Relaxed structures: Ga6N5P

One point defect at a time was put into Ga6N5P: N vacancy (site 3 of 3); Ga vacancy (site 1 of 4). The perfect cell has 24 atoms. Its lattice was held, and the atoms relaxed.

Ga6N5P (R3), relaxed in r2SCAN+D3(BJ)-ATM:
{"group": "R3", "cell": {"a": 5.694, "c": 16.097}, "sites": [["Ga", "3a", 0, 0, 0.3376], ["Ga", "3a", 0, 0, 0.6558], ["Ga", "3a", 0, 0, 0.9952], ["Ga", "9b", 0.0062, 0.6301, 0.8366], ["N", "3a", 0, 0, 0.1209], ["N", "3a", 0, 0, 0.4615], ["N", "9b", 0.0026, 0.6779, 0.2918], ["P", "3a", 0, 0, 0.7939]]}

A neutral N vacancy (site 3 of 3) in Ga6N5P (R3), 24-atom cell, spin-polarized, relaxed in r2SCAN:
23
Lattice="2.8525 -4.9407 0 -2.8525 -4.9407 0 0 -3.2938 -10.7614" pbc="T T T"
Ga 0 -9.881 -10.759
N 0 -3.294 -8.775
P 0 -6.588 -8.721
Ga 1.038 -8.498 -7.969
Ga -2.173 -6.532 -7.969
Ga 1.135 -4.734 -7.969
N 1.012 -8.226 -6.02
N -1.924 -6.645 -6.02
N 0.913 -4.892 -6.02
Ga 0 -9.881 -5.572
Ga 0 -6.588 -5.427
Ga 0 -3.294 -5.301
P 0 -9.881 -3.351
N 0 -6.588 -3.414
N 0 -3.294 -3.323
Ga 1.041 -8.035 -2.658
Ga -1.774 -6.765 -2.658
Ga 0.734 -4.963 -2.658
N 0.947 -8.207 -0.705
N -1.876 -6.598 -0.705
N 0.929 -4.957 -0.705
Ga 0 -3.294 -0.203
Ga 0 -9.881 -0.09

A neutral N vacancy (site 3 of 3) in Ga6N5P (R3), 24-atom cell, spin-polarized, relaxed in PBEsol (doubtful):
23
Lattice="2.8518 -4.9395 0 -2.8518 -4.9395 0 0 -3.293 -10.7498" pbc="T T T"
N 0 -3.293 -8.789
P 0 -6.586 -8.68
Ga 1.041 -8.523 -7.99
Ga -2.198 -6.519 -7.99
Ga 1.157 -4.716 -7.99
N 1.005 -8.24 -6.024
N -1.935 -6.63 -6.024
N 0.93 -4.888 -6.024
Ga 0 -9.879 -5.546
Ga 0 -6.586 -5.459
Ga 0 -3.293 -5.316
N 0 -6.586 -3.423
P 0 -9.879 -3.312
N 0 -3.293 -3.324
Ga 1.048 -8.019 -2.651
Ga -1.765 -6.777 -2.651
Ga 0.718 -4.962 -2.651
N 0.943 -8.189 -0.677
N -1.86 -6.601 -0.677
N 0.917 -4.968 -0.677
Ga 0 -3.293 -0.164
Ga 0 -9.879 -0.059
Ga 0 -6.586 -0.031

A neutral N vacancy (site 3 of 3) in Ga6N5P (R3), 24-atom cell, spin-polarized, relaxed in r2SCAN+D3(BJ)-ATM:
23
Lattice="2.8469 -4.931 0 -2.8469 -4.931 0 0 -3.2873 -10.7315" pbc="T T T"
Ga 0 -9.862 -10.725
N 0 -3.287 -8.752
P 0 -6.575 -8.694
Ga 1.034 -8.487 -7.95
Ga -2.173 -6.514 -7.95
Ga 1.139 -4.723 -7.95
N 1.01 -8.209 -6.003
N -1.921 -6.632 -6.003
N 0.911 -4.883 -6.003
Ga 0 -9.862 -5.556
Ga 0 -6.575 -5.415
Ga 0 -3.287 -5.287
N 0 -6.575 -3.407
P 0 -9.862 -3.34
N 0 -3.287 -3.314
Ga 1.039 -8.018 -2.65
Ga -1.77 -6.752 -2.65
Ga 0.731 -4.953 -2.65
N 0.944 -8.19 -0.701
N -1.871 -6.585 -0.701
N 0.927 -4.949 -0.701
Ga 0 -3.287 -0.202
Ga 0 -9.862 -0.088

A neutral Ga vacancy (site 1 of 4) in Ga6N5P (R3), 24-atom cell, relaxed in r2SCAN (doubtful: the result may have an error that comes from the set-up or the analysis):
23
Lattice="2.8525 -4.9407 0 -2.8525 -4.9407 0 0 -3.2938 -10.7614" pbc="T T T"
Ga -0.103 -10.078 -10.685
Ga -0.058 -6.876 -10.536
N 0.117 -3.454 -8.715
N -0.274 -9.928 -8.632
Ga 0.888 -8.17 -8.294
Ga -1.882 -6.602 -8.185
P 0.827 -4.938 -8.067
N 0.941 -4.826 -6.274
N 0.966 -8.139 -6.225
N -1.879 -6.581 -6.173
Ga 0.034 -9.824 -5.726
Ga -0.025 -6.597 -5.458
Ga -0.028 -3.229 -5.462
P -0.046 -9.985 -3.43
N -0.051 -6.69 -3.406
N -0.053 -3.399 -3.406
Ga 1.011 -8.155 -2.611
Ga -1.849 -6.905 -2.614
Ga 0.683 -5.058 -2.633
N 0.9 -8.391 -0.594
N 0.855 -5.184 -0.649
N 0.888 -1.916 -0.593
Ga -0.046 -0.218 -0.06

A neutral Ga vacancy (site 1 of 4) in Ga6N5P (R3), 24-atom cell, relaxed in PBEsol (doubtful: the result may have an error that comes from the set-up or the analysis):
23
Lattice="2.8518 -4.9395 0 -2.8518 -4.9395 0 0 -3.293 -10.7498" pbc="T T T"
Ga -0.103 -10.071 -10.667
Ga -0.059 -6.864 -10.529
N 0.115 -3.457 -8.711
N -0.277 -9.927 -8.62
Ga 0.888 -8.165 -8.281
Ga -1.878 -6.606 -8.178
P 0.824 -4.95 -8.068
N 0.937 -4.834 -6.272
N 0.968 -8.138 -6.216
N -1.876 -6.582 -6.166
Ga 0.032 -9.824 -5.725
Ga -0.022 -6.593 -5.451
Ga -0.026 -3.232 -5.455
P -0.047 -9.984 -3.426
N -0.05 -6.688 -3.403
N -0.052 -3.399 -3.404
Ga 1.012 -8.149 -2.608
Ga -1.846 -6.905 -2.61
Ga 0.68 -5.056 -2.626
N 0.901 -8.383 -0.591
N 0.854 -5.176 -0.642
N 0.888 -1.912 -0.591
Ga -0.046 -0.213 -0.06

A neutral Ga vacancy (site 1 of 4) in Ga6N5P (R3), 24-atom cell, relaxed in r2SCAN+D3(BJ)-ATM (doubtful: the result may have an error that comes from the set-up or the analysis):
23
Lattice="2.8469 -4.931 0 -2.8469 -4.931 0 0 -3.2873 -10.7315" pbc="T T T"
Ga -0.104 -10.059 -10.653
Ga -0.059 -6.863 -10.5
N 0.116 -3.447 -8.692
N -0.273 -9.909 -8.607
Ga 0.885 -8.151 -8.272
Ga -1.873 -6.588 -8.165
P 0.823 -4.93 -8.046
N 0.938 -4.818 -6.256
N 0.965 -8.121 -6.21
N -1.873 -6.568 -6.158
Ga 0.035 -9.805 -5.713
Ga -0.024 -6.582 -5.443
Ga -0.027 -3.222 -5.447
P -0.046 -9.966 -3.421
N -0.051 -6.678 -3.397
N -0.053 -3.392 -3.399
Ga 1.009 -8.139 -2.603
Ga -1.846 -6.892 -2.605
Ga 0.681 -5.048 -2.625
N 0.898 -8.375 -0.591
N 0.852 -5.174 -0.646
N 0.884 -1.915 -0.589
Ga -0.047 -0.218 -0.06
